Relaxed structures: Ga2O3

Biaxial strain was applied to Ga2O3 in the (11-20) plane. Positive strain is tensile. The atoms and the rest of the lattice relaxed, so that the only stress is the imposed one.

Ga2O3 (R-3c), -0.5% biaxial strain in the (11-20) plane, relaxed in PBE (VASP):
{"group": "C2/c", "cell": {"a": 8.73, "b": 5.085, "c": 5.38, "beta": 122.75}, "sites": [["Ga", "8f", 0.1057, 0.2504, 0.0683], ["O", "4e", 0, 0.0531, 0.25], ["O", "8f", 0.1515, 0.4013, 0.7497]]}

Ga2O3 (R-3c), -1% biaxial strain in the (11-20) plane, relaxed in PBE (VASP):
{"group": "C2/c", "cell": {"a": 8.686, "b": 5.105, "c": 5.353, "beta": 122.75}, "sites": [["Ga", "8f", 0.1055, 0.2509, 0.0688], ["O", "4e", 0, 0.053, 0.25], ["O", "8f", 0.1514, 0.4011, 0.7494]]}

Ga2O3 (R-3c), -1.5% biaxial strain in the (11-20) plane, relaxed in PBE (VASP):
{"group": "C2/c", "cell": {"a": 8.643, "b": 5.125, "c": 5.326, "beta": 122.75}, "sites": [["Ga", "8f", 0.1053, 0.2513, 0.0694], ["O", "4e", 0, 0.053, 0.25], ["O", "8f", 0.1514, 0.401, 0.7491]]}

Ga2O3 (R-3c), -1.5% biaxial strain in the (11-20) plane, other dimensions held, relaxed in PBE (VASP):
{"group": "C2/c", "cell": {"a": 8.643, "b": 5.066, "c": 5.326, "beta": 122.75}, "sites": [["Ga", "8f", 0.1056, 0.2507, 0.0688], ["O", "4e", 0, 0.0528, 0.25], ["O", "8f", 0.1515, 0.4013, 0.7495]]}
